Relaxed structures: H2InAsO5

In H2InAsO5, one In atom in 4 was replaced by Zn, Cd or Pb. All runs used one cell of 36 atoms, in which the atoms and the lattice relaxed.

H2InAsO5 (P-1), relaxed in r2SCAN:
{"group": "P-1", "cell": {"a": 5.524, "b": 5.707, "c": 6.716, "alpha": 98.67, "beta": 94.57, "gamma": 107.31}, "sites": [["As", "2i", 0.2367, 0.3795, 0.7432], ["H", "2i", 0.3932, 0.8621, 0.2599], ["H", "2i", 0.4273, 0.8829, 0.7903], ["In", "2i", 0.1331, 0.227, 0.219], ["O", "2i", 0.0562, 0.2621, 0.5193], ["O", "2i", 0.1452, 0.1522, 0.8889], ["O", "2i", 0.1827, 0.6416, 0.8546], ["O", "2i", 0.4181, 0.0416, 0.27], ["O", "2i", 0.4459, 0.5661, 0.2602]]}

Zn substituting for In in H2InAsO5 (P-1), 1 in 4, spin-polarized, relaxed in r2SCAN:
36
Lattice="3.7665 5.4165 -0.0787 2.2564 -4.0747 -6.5213 -4.9221 1.3197 -6.5729" pbc="T T T"
O 0.453 1.735 -12.456
Zn -2.428 -1.757 -11.753
As 0.258 0.363 -11.482
O -1.365 -0.025 -11.346
O 0.959 0.839 -9.964
O 0.668 3.15 -9.839
O 3.928 1.43 -8.485
H 0.022 -3.015 -8.373
O -0.765 -1.445 -8.352
O -1.505 1.432 -8.299
H -1.7 2.398 -8.271
As 1.356 3.625 -8.33
In 0.329 0.333 -7.957
H -2.284 0.944 -7.96
H 3.192 0.989 -8.005
O 0.534 4.926 -7.68
O 2.261 -0.397 -7.486
O 1.183 2.262 -7.321
O -0.019 0.357 -5.804
O 0.635 -2.356 -5.579
O -1.107 3.144 -5.562
H -2.174 1.736 -5.184
H 3.426 1.675 -5.169
In 0.801 2.28 -5.109
As -0.179 -1.082 -4.854
H -2.757 0.31 -4.868
O 1.917 4.065 -4.915
H 2.799 0.244 -4.797
O 2.654 1.22 -4.757
O -2.957 1.264 -4.843
O 0.494 -0.74 -3.367
O 0.05 2.115 -3.17
O 2.45 2.66 -1.759
As 0.786 2.364 -1.691
In 3.524 4.489 -1.494
O 0.611 0.958 -0.751

Zn substituting for In in H2InAsO5 (P-1), 1 in 4, spin-polarized, relaxed in PBEsol:
36
Lattice="3.7973 5.4259 -0.0313 2.2109 -4.095 -6.5654 -4.9177 1.2331 -6.592" pbc="T T T"
O 0.464 1.624 -12.457
Zn -2.445 -1.884 -11.745
As 0.245 0.219 -11.514
O -1.409 -0.104 -11.392
O 1.019 0.594 -10.011
O 0.711 3.113 -9.849
O -1.527 1.358 -8.387
O 3.9 1.403 -8.447
As 1.37 3.593 -8.353
H -0.059 -3.033 -8.348
O -0.752 -1.521 -8.341
H -1.727 2.341 -8.302
In 0.298 0.31 -8.006
H -2.298 0.822 -8.03
H 3.155 0.91 -7.988
O 0.582 4.929 -7.675
O 2.25 -0.392 -7.499
O 1.161 2.223 -7.332
O -0.037 0.318 -5.841
O -1.125 3.002 -5.626
O 0.588 -2.421 -5.54
H -2.151 1.686 -5.257
H 3.435 1.709 -5.131
In 0.813 2.226 -5.127
As -0.227 -1.103 -4.863
H -2.736 0.227 -4.9
O -2.927 1.201 -4.863
O 1.886 4.052 -4.887
H 2.825 0.206 -4.817
O 2.652 1.198 -4.75
O 0.442 -0.68 -3.378
O 0.043 2.122 -3.156
As 0.804 2.369 -1.661
O 2.484 2.642 -1.74
In 3.532 4.504 -1.437
O 0.595 0.963 -0.714

Zn substituting for In in H2InAsO5 (P-1), 1 in 4, spin-polarized, relaxed in HSE06:
36
Lattice="3.8062 5.4158 -0.0759 2.2762 -4.076 -6.6048 -4.9827 1.3208 -6.6635" pbc="T T T"
O 0.523 1.721 -12.615
Zn -2.427 -1.732 -11.972
As 0.273 0.39 -11.605
O -1.355 0.004 -11.549
O 0.86 0.892 -10.062
O 0.694 3.145 -9.952
O 3.95 1.408 -8.53
H 3.787 2.37 -8.471
O -0.814 -1.457 -8.412
As 1.351 3.611 -8.422
O -1.545 1.415 -8.311
H -1.758 2.372 -8.288
In 0.303 0.324 -8.052
H 3.198 0.924 -8.122
H -2.332 0.899 -8.041
O 0.504 4.92 -7.844
O 2.244 -0.415 -7.673
O 1.137 2.263 -7.42
O 0.039 0.339 -5.875
O 0.665 -2.356 -5.596
O -1.104 3.153 -5.534
H 3.476 1.72 -5.252
H -2.184 1.805 -5.2
In 0.825 2.287 -5.194
O 1.96 4.065 -5.07
H -2.766 0.353 -5.022
As -0.181 -1.081 -4.92
H 2.867 0.266 -4.934
O 2.694 1.234 -4.897
O -2.978 1.297 -4.945
O 0.397 -0.762 -3.398
O 0.148 2.086 -3.249
As 0.79 2.35 -1.743
O 2.45 2.649 -1.721
In 3.536 4.47 -1.503
O 0.566 0.959 -0.803

Cd substituting for In in H2InAsO5 (P-1), 1 in 4, spin-polarized, relaxed in r2SCAN:
36
Lattice="3.824 5.4529 -0.0892 2.269 -4.0724 -6.5808 -4.9994 1.3449 -6.6627" pbc="T T T"
O 0.51 1.756 -12.657
Cd -2.48 -1.655 -11.87
As 0.31 0.449 -11.609
O -1.322 0.168 -11.404
O 1.014 0.897 -10.075
O 0.596 3.15 -9.855
O 3.965 1.446 -8.506
H 3.813 2.414 -8.469
O -0.834 -1.43 -8.432
O -1.521 1.447 -8.39
H -1.714 2.411 -8.396
As 1.351 3.654 -8.395
In 0.321 0.341 -8.069
H -2.309 0.974 -8.054
H 3.227 0.992 -8.043
O 0.51 4.976 -7.808
O 2.245 -0.431 -7.606
O 1.19 2.283 -7.39
O -0.066 0.388 -5.904
O 0.461 -2.328 -5.74
O -1.13 3.185 -5.62
H 3.398 1.784 -5.281
In 0.79 2.314 -5.211
H -2.114 1.733 -5.128
As -0.286 -1.05 -4.963
O 1.865 4.143 -5.007
H -2.707 0.308 -4.83
H 2.879 0.326 -4.829
O 2.656 1.29 -4.848
O -2.878 1.267 -4.747
O 0.418 -0.774 -3.472
O 0.056 2.154 -3.277
As 0.795 2.368 -1.797
O 2.457 2.687 -1.829
In 3.575 4.491 -1.574
O 0.642 0.932 -0.907

Cd substituting for In in H2InAsO5 (P-1), 1 in 4, spin-polarized, relaxed in PBEsol:
36
Lattice="3.8576 5.4545 -0.0697 2.2414 -4.0646 -6.6293 -4.994 1.2864 -6.6962" pbc="T T T"
O 0.541 1.706 -12.719
Cd -2.469 -1.725 -11.93
As 0.304 0.391 -11.672
O -1.351 0.141 -11.499
O 1.017 0.825 -10.132
O 0.645 3.121 -9.907
O -1.542 1.395 -8.454
O 3.941 1.424 -8.528
H 3.773 2.409 -8.464
O -0.814 -1.486 -8.443
H -1.755 2.375 -8.417
As 1.376 3.63 -8.439
In 0.296 0.334 -8.117
H -2.328 0.868 -8.125
H 3.196 0.922 -8.08
O 0.559 4.988 -7.854
O 2.249 -0.398 -7.655
O 1.178 2.26 -7.418
O -0.049 0.37 -5.939
O 0.452 -2.37 -5.731
O -1.126 3.095 -5.644
H 3.435 1.834 -5.289
H -2.084 1.735 -5.174
In 0.83 2.281 -5.231
As -0.301 -1.061 -4.981
O 1.868 4.147 -5.041
H -2.673 0.264 -4.894
H 2.924 0.31 -4.876
O 2.687 1.296 -4.862
O -2.845 1.238 -4.776
O 0.392 -0.755 -3.479
O 0.071 2.167 -3.292
As 0.81 2.364 -1.796
O 2.494 2.649 -1.798
In 3.574 4.496 -1.562
O 0.617 0.93 -0.894

Cd substituting for In in H2InAsO5 (P-1), 1 in 4, spin-polarized, relaxed in HSE06:
36
Lattice="3.8644 5.4491 -0.0835 2.2898 -4.0755 -6.6571 -5.0656 1.345 -6.7464" pbc="T T T"
O 0.579 1.736 -12.792
Cd -2.485 -1.646 -12.044
As 0.319 0.46 -11.727
O -1.317 0.183 -11.594
O 0.942 0.922 -10.166
O 0.665 3.113 -9.992
O -0.88 -1.444 -8.482
O 3.985 1.418 -8.528
H 3.814 2.377 -8.482
As 1.345 3.633 -8.503
O -1.563 1.419 -8.43
H -1.779 2.373 -8.407
H -2.356 0.903 -8.175
In 0.29 0.329 -8.139
H 3.23 0.933 -8.133
O 0.484 4.966 -7.997
O 2.226 -0.44 -7.764
O 1.127 2.291 -7.484
O -0.023 0.377 -5.961
O 0.498 -2.321 -5.721
O -1.128 3.188 -5.601
H 3.443 1.826 -5.348
In 0.812 2.326 -5.286
H -2.126 1.783 -5.169
O 1.902 4.149 -5.139
As -0.294 -1.038 -5.007
H -2.708 0.333 -4.971
H 2.931 0.347 -4.957
O 2.686 1.301 -4.985
O -2.899 1.282 -4.857
O 0.308 -0.75 -3.485
O 0.154 2.152 -3.341
As 0.794 2.362 -1.828
O 2.452 2.677 -1.765
In 3.587 4.476 -1.57
O 0.583 0.941 -0.937

Pb substituting for In in H2InAsO5 (P-1), 1 in 4, relaxed in r2SCAN:
36
Lattice="3.85 5.5082 0.0159 2.272 -4.2366 -6.6694 -5.0405 1.2328 -6.6658" pbc="T T T"
O 0.523 1.475 -12.645
Pb -2.523 -1.998 -11.84
O -1.345 -0.098 -11.55
As 0.334 0.111 -11.615
O 0.994 0.505 -10.133
O 0.546 3.3 -9.752
O -1.549 1.346 -8.459
O -0.871 -1.523 -8.427
O 4.009 1.345 -8.387
H -1.716 2.312 -8.43
H 3.819 2.305 -8.354
As 1.322 3.67 -8.316
In 0.32 0.261 -8.152
H 3.247 0.849 -8.014
H -2.312 0.885 -8.047
O 2.237 -0.584 -7.679
O 0.521 4.975 -7.602
O 1.154 2.224 -7.385
O -0.081 0.272 -5.967
O 0.431 -2.447 -5.757
O -1.192 3.014 -5.661
H 3.372 1.692 -5.277
In 0.762 2.214 -5.239
H -2.091 1.574 -5.11
As -0.329 -1.137 -5.004
O 1.859 4.057 -4.964
H 2.86 0.217 -4.916
O 2.634 1.174 -4.879
H 1.172 5.629 -4.793
O -2.794 1.085 -4.631
O 0.353 -0.789 -3.524
O 0.122 2.088 -3.271
As 0.806 2.401 -1.786
O 2.465 2.73 -1.777
In 3.628 4.511 -1.501
O 0.632 0.946 -0.888

Pb substituting for In in H2InAsO5 (P-1), 1 in 4, relaxed in PBEsol:
36
Lattice="3.8872 5.5035 0.0371 2.2455 -4.2246 -6.7245 -5.0433 1.1741 -6.7068" pbc="T T T"
O 0.546 1.424 -12.725
Pb -2.514 -2.069 -11.927
O -1.38 -0.126 -11.654
As 0.317 0.065 -11.68
O 0.969 0.474 -10.19
O 0.593 3.257 -9.812
O -0.855 -1.58 -8.456
O -1.575 1.296 -8.503
O 3.991 1.328 -8.431
H -1.767 2.276 -8.441
H 3.787 2.304 -8.367
As 1.353 3.638 -8.362
In 0.292 0.253 -8.202
H -2.342 0.78 -8.109
H 3.224 0.787 -8.071
O 2.248 -0.541 -7.75
O 0.56 4.976 -7.666
O 1.143 2.196 -7.415
O -0.059 0.249 -6.008
O 0.408 -2.494 -5.769
O -1.19 2.928 -5.66
H 3.406 1.732 -5.287
In 0.8 2.174 -5.259
H -2.065 1.592 -5.146
As -0.343 -1.155 -5.031
H 2.904 0.198 -4.964
O 1.862 4.059 -5.002
O 2.664 1.171 -4.894
H 1.247 5.575 -4.851
O -2.774 1.052 -4.681
O 0.329 -0.789 -3.541
O 0.144 2.078 -3.287
As 0.826 2.395 -1.794
O 2.507 2.691 -1.753
In 3.63 4.517 -1.496
O 0.61 0.946 -0.877

Pb substituting for In in H2InAsO5 (P-1), 1 in 4, relaxed in HSE06:
36
Lattice="3.9128 5.5056 0.0404 2.288 -4.2492 -6.7602 -5.1186 1.1999 -6.7479" pbc="T T T"
O 0.582 1.422 -12.761
Pb -2.551 -2.047 -12.016
O -1.357 -0.161 -11.822
As 0.317 0.06 -11.751
O 0.855 0.44 -10.229
O 0.677 3.28 -9.892
O -1.596 1.306 -8.468
O -0.923 -1.548 -8.432
O 4.04 1.313 -8.396
H -1.787 2.263 -8.41
As 1.334 3.645 -8.407
H 3.834 2.265 -8.337
In 0.286 0.229 -8.22
H -2.373 0.806 -8.137
H 3.264 0.786 -8.107
O 2.232 -0.59 -7.847
O 0.492 4.948 -7.752
O 1.094 2.215 -7.48
O -0.022 0.239 -6.015
O 0.467 -2.465 -5.742
O -1.176 2.983 -5.651
H 3.432 1.711 -5.337
In 0.798 2.207 -5.315
H -2.106 1.582 -5.168
As -0.336 -1.152 -5.056
H 2.915 0.213 -5.096
O 1.919 4.043 -5.095
H -2.682 0.108 -4.957
O 2.678 1.161 -5.022
O -2.827 1.061 -4.757
O 0.231 -0.803 -3.539
O 0.252 2.103 -3.328
As 0.819 2.4 -1.803
O 2.472 2.726 -1.688
In 3.654 4.505 -1.477
O 0.57 0.96 -0.913
